Relaxed structures: BaSr2Ti3O9

A uniaxial stress strained BaSr2Ti3O9 along [11-20]. Positive strain is tensile. Indices refer to the conventional cell of the ordered crystal (P-3m1). On the cubic axes of the simpler crystal in which Sr and Ba aren't told apart, [11-20] is of the type <110>. The atoms and the rest of the lattice relaxed, so that the only stress is the imposed one.

BaSr2Ti3O9 (P-3m1), +0.8% uniaxial strain along [11-20], relaxed in r2SCAN (VASP):
{"group": "C2/m", "cell": {"a": 9.642, "b": 5.622, "c": 6.812, "beta": 90.03}, "sites": [["Ba", "2a", 0, 0, 0], ["O", "2b", 0, 0.5, 0], ["O", "4e", 0.25, 0.25, 0], ["O", "4i", 0.1681, 0, 0.6631], ["O", "8j", 0.084, 0.2522, 0.3367], ["Sr", "4i", 0.1666, 0.5, 0.6648], ["Ti", "2c", 0, 0, 0.5], ["Ti", "4i", 0.1666, 0.5, 0.168]]}

BaSr2Ti3O9 (P-3m1), +0.8% uniaxial strain along [11-20], relaxed in PBEsol (VASP):
{"group": "C2/m", "cell": {"a": 9.592, "b": 5.593, "c": 6.777, "beta": 90.0}, "sites": [["Ba", "2a", 0, 0, 0], ["O", "2b", 0, 0.5, 0], ["O", "4e", 0.25, 0.25, 0], ["O", "4i", 0.1681, 0, 0.6633], ["O", "8j", 0.0839, 0.252, 0.3364], ["Sr", "4i", 0.1666, 0.5, 0.6648], ["Ti", "2c", 0, 0, 0.5], ["Ti", "4i", 0.1666, 0.5, 0.1679]]}

BaSr2Ti3O9 (P-3m1), +1.6% uniaxial strain along [11-20], relaxed in r2SCAN (VASP):
{"group": "C2/m", "cell": {"a": 9.624, "b": 5.667, "c": 6.801, "beta": 90.05}, "sites": [["Ba", "2a", 0, 0, 0], ["O", "2b", 0, 0.5, 0], ["O", "4e", 0.25, 0.25, 0], ["O", "4i", 0.1682, 0, 0.663], ["O", "8j", 0.084, 0.2522, 0.3367], ["Sr", "4i", 0.1666, 0.5, 0.6649], ["Ti", "2c", 0, 0, 0.5], ["Ti", "4i", 0.1665, 0.5, 0.168]]}

BaSr2Ti3O9 (P-3m1), +1.6% uniaxial strain along [11-20], relaxed in PBEsol (VASP):
{"group": "C2/m", "cell": {"a": 9.574, "b": 5.637, "c": 6.765, "beta": 90.01}, "sites": [["Ba", "2a", 0, 0, 0], ["O", "2b", 0, 0.5, 0], ["O", "4e", 0.25, 0.25, 0], ["O", "4i", 0.1681, 0, 0.6631], ["O", "8j", 0.0839, 0.2521, 0.3364], ["Sr", "4i", 0.1666, 0.5, 0.6649], ["Ti", "2c", 0, 0, 0.5], ["Ti", "4i", 0.1665, 0.5, 0.1679]]}

BaSr2Ti3O9 (P-3m1), +2.4% uniaxial strain along [11-20], relaxed in r2SCAN (VASP):
{"group": "C2/m", "cell": {"a": 9.607, "b": 5.711, "c": 6.79, "beta": 90.09}, "sites": [["Ba", "2a", 0, 0, 0], ["O", "2b", 0, 0.5, 0], ["O", "4e", 0.25, 0.25, 0], ["O", "4i", 0.1682, 0, 0.6628], ["O", "8j", 0.0839, 0.2523, 0.3366], ["Sr", "4i", 0.1666, 0.5, 0.6649], ["Ti", "2c", 0, 0, 0.5], ["Ti", "4i", 0.1665, 0.5, 0.1681]]}

BaSr2Ti3O9 (P-3m1), +2.4% uniaxial strain along [11-20], relaxed in PBEsol (VASP):
{"group": "C2/m", "cell": {"a": 9.558, "b": 5.681, "c": 6.753, "beta": 90.02}, "sites": [["Ba", "2a", 0, 0, 0], ["O", "2b", 0, 0.5, 0], ["O", "4e", 0.25, 0.25, 0], ["O", "4i", 0.1682, 0, 0.663], ["O", "8j", 0.0838, 0.2521, 0.3363], ["Sr", "4i", 0.1666, 0.5, 0.665], ["Ti", "2c", 0, 0, 0.5], ["Ti", "4i", 0.1665, 0.5, 0.1679]]}

BaSr2Ti3O9 (P-3m1), +2.4% uniaxial strain along [11-20], other dimensions held, relaxed in r2SCAN (VASP):
{"group": "C2/m", "cell": {"a": 9.66, "b": 5.711, "c": 6.824, "beta": 90.0}, "sites": [["Ba", "2a", 0, 0, 0], ["O", "2b", 0, 0.5, 0], ["O", "4e", 0.25, 0.25, 0], ["O", "4i", 0.1682, 0, 0.3371], ["O", "8j", 0.0839, 0.2522, 0.6634], ["Sr", "4i", 0.1666, 0.5, 0.3353], ["Ti", "2c", 0, 0, 0.5], ["Ti", "4i", 0.1665, 0.5, 0.832]]}

BaSr2Ti3O9 (P-3m1), +2.4% uniaxial strain along [11-20], other dimensions held, relaxed in PBEsol (VASP):
{"group": "C2/m", "cell": {"a": 9.61, "b": 5.681, "c": 6.789, "beta": 90.0}, "sites": [["Ba", "2a", 0, 0, 0], ["O", "2b", 0, 0.5, 0], ["O", "4e", 0.25, 0.25, 0], ["O", "4i", 0.1681, 0, 0.3369], ["O", "8j", 0.0838, 0.2521, 0.6637], ["Sr", "4i", 0.1666, 0.5, 0.3352], ["Ti", "2c", 0, 0, 0.5], ["Ti", "4i", 0.1665, 0.5, 0.8321]]}
